LaIn3Si2 (P6/mmm)

This crystal was built from LaAg3Si2 (P6/mmm; itself made from LaRu3Si2 by substitution) by replacing Ag by In.

Structure relaxed by PBEsol in the program Quantum ESPRESSO. Relaxed separately: the machine-learned potential PET-OMAD-S.

Computing times, on virtual CPUs of a shared server
Method | k-points | One run
PBEsol (Quantum ESPRESSO) | 7×7×9 | 98 s on 6 CPUs
r2SCAN (VASP) | 7×7×9 | not given
PET-OMAD-S | n/a | under 1 s on 1 CPU
One run is the wall time to compute the 6-atom cell from scratch, at fixed geometry with those k-points, plus any analysis of its bands, orbitals and charges, which differs between methods.

A machine-learned potential finds that this structure, once disturbed, distorts and gains at least 102 meV per atom. The density of states is a broadened average over interpolated bands, and can be 20% or more from the value at the Fermi level itself.

data_LaIn3Si2
_symmetry_space_group_name_H-M 'P6/mmm'
_symmetry_Int_Tables_number 191
_cell_length_a 5.96
_cell_length_b 5.96
_cell_length_c 4.574
_cell_angle_alpha 90
_cell_angle_beta 90
_cell_angle_gamma 120
loop_
_atom_site_label
_atom_site_fract_x
_atom_site_fract_y
_atom_site_fract_z
Si1 0.3333 0.6667 0
In1 0 0.5 0.5
La1 0 0 0

At 0 K, PET-OMAD-S finds it unstable, with imaginary vibration at the zone centre (down to 37i cm⁻¹).

Property | PBEsol | PET-OMAD-S
Formation energy (eV/atom) | −0.010 | 0.022
Volume per atom (Å³) | 23.45 | 23.67
Bulk modulus (GPa) | n/a | 58
Density of states at E_F (states/eV per atom) | 0.57 | n/a

It has no band gap in PBEsol, and the states at the Fermi level are mainly Si p, La d and In p.